Relaxed structures: ScIn3

Biaxial strain was applied to ScIn3 in the (001) plane. Positive strain is tensile. The atoms and the rest of the lattice relaxed, so that the only stress is the imposed one.

ScIn3 (Pm-3m), -2% biaxial strain in the (001) plane, relaxed in PBEsol (Quantum ESPRESSO):
{"group": "P4/mmm", "cell": {"a": 4.361, "c": 4.525}, "sites": [["In", "1c", 0.5, 0.5, 0], ["In", "2e", 0, 0.5, 0.5], ["Sc", "1a", 0, 0, 0]]}

ScIn3 (Pm-3m), -1% biaxial strain in the (001) plane, relaxed in PBEsol (Quantum ESPRESSO):
{"group": "P4/mmm", "cell": {"a": 4.406, "c": 4.485}, "sites": [["In", "1c", 0.5, 0.5, 0], ["In", "2e", 0, 0.5, 0.5], ["Sc", "1a", 0, 0, 0]]}

ScIn3 (Pm-3m), +1% biaxial strain in the (001) plane, relaxed in PBEsol (Quantum ESPRESSO):
{"group": "P4/mmm", "cell": {"a": 4.495, "c": 4.421}, "sites": [["In", "1c", 0.5, 0.5, 0], ["In", "2e", 0, 0.5, 0.5], ["Sc", "1a", 0, 0, 0]]}

ScIn3 (Pm-3m), +2% biaxial strain in the (001) plane, relaxed in PBEsol (Quantum ESPRESSO):
{"group": "P4/mmm", "cell": {"a": 4.539, "c": 4.386}, "sites": [["In", "1c", 0.5, 0.5, 0], ["In", "2e", 0, 0.5, 0.5], ["Sc", "1a", 0, 0, 0]]}

ScIn3 (Pm-3m), +2% biaxial strain in the (001) plane, other dimensions held, relaxed in PBEsol (Quantum ESPRESSO):
{"group": "P4/mmm", "cell": {"a": 4.539, "c": 4.45}, "sites": [["In", "1c", 0.5, 0.5, 0], ["In", "2e", 0, 0.5, 0.5], ["Sc", "1a", 0, 0, 0]]}
